Relaxed structures: Nb8AsP7

A uniaxial stress strained Nb8AsP7 along [100]. Positive strain is tensile. Indices refer to the conventional cell of the ordered crystal (C2). On the tetragonal axes of the simpler crystal in which P and As aren't told apart, [100] is of the type <110>. The atoms and the rest of the lattice relaxed, so that the only stress is the imposed one.

Nb8AsP7 (C2), +0.5% uniaxial strain along [100], relaxed in PBE (Quantum ESPRESSO):
{"group": "C2", "cell": {"a": 4.782, "b": 11.433, "c": 9.508, "beta": 90.2}, "sites": [["As", "2a", 0, 0.4166, 0], ["Nb", "2a", 0, 0.002, 0], ["Nb", "2b", 0, 0.9997, 0.5], ["Nb", "4c", 0.0017, 0.501, 0.7456], ["Nb", "4c", 0.2435, 0.7471, 0.1275], ["Nb", "4c", 0.2491, 0.2504, 0.3748], ["P", "2b", 0, 0.4172, 0.5], ["P", "4c", 0.0016, 0.918, 0.7501], ["P", "4c", 0.2467, 0.1673, 0.1256], ["P", "4c", 0.2489, 0.6679, 0.3766]]}

Nb8AsP7 (C2), +1% uniaxial strain along [100], relaxed in PBE (Quantum ESPRESSO):
{"group": "C2", "cell": {"a": 4.805, "b": 11.409, "c": 9.508, "beta": 90.21}, "sites": [["As", "2a", 0, 0.4168, 0], ["Nb", "2a", 0, 0.0019, 0], ["Nb", "2b", 0, 0.9996, 0.5], ["Nb", "4c", 0.0018, 0.5009, 0.7456], ["Nb", "4c", 0.2434, 0.747, 0.1275], ["Nb", "4c", 0.2491, 0.2503, 0.3748], ["P", "2b", 0, 0.4173, 0.5], ["P", "4c", 0.0016, 0.9181, 0.7501], ["P", "4c", 0.2467, 0.1674, 0.1256], ["P", "4c", 0.2488, 0.668, 0.3766]]}

Nb8AsP7 (C2), +1.5% uniaxial strain along [100], relaxed in PBE (Quantum ESPRESSO):
{"group": "C2", "cell": {"a": 4.829, "b": 11.385, "c": 9.507, "beta": 90.22}, "sites": [["As", "2a", 0, 0.4169, 0], ["Nb", "2a", 0, 0.0017, 0], ["Nb", "2b", 0, 0.9995, 0.5], ["Nb", "4c", 0.0018, 0.5008, 0.7456], ["Nb", "4c", 0.2433, 0.747, 0.1275], ["Nb", "4c", 0.2491, 0.2502, 0.3748], ["P", "2b", 0, 0.4173, 0.5], ["P", "4c", 0.0017, 0.9182, 0.7501], ["P", "4c", 0.2467, 0.1675, 0.1256], ["P", "4c", 0.2488, 0.6681, 0.3767]]}

Nb8AsP7 (C2), +1.5% uniaxial strain along [100], other dimensions held, relaxed in PBE (Quantum ESPRESSO):
{"group": "C2", "cell": {"a": 4.829, "b": 11.459, "c": 9.508, "beta": 90.2}, "sites": [["As", "2a", 0, 0.4167, 0], ["Nb", "2a", 0, 0.0019, 0], ["Nb", "2b", 0, 0.9997, 0.5], ["Nb", "4c", 0.0017, 0.501, 0.7456], ["Nb", "4c", 0.2434, 0.7471, 0.1275], ["Nb", "4c", 0.2491, 0.2504, 0.3748], ["P", "2b", 0, 0.4172, 0.5], ["P", "4c", 0.0016, 0.918, 0.7501], ["P", "4c", 0.2468, 0.1673, 0.1256], ["P", "4c", 0.2489, 0.6679, 0.3766]]}
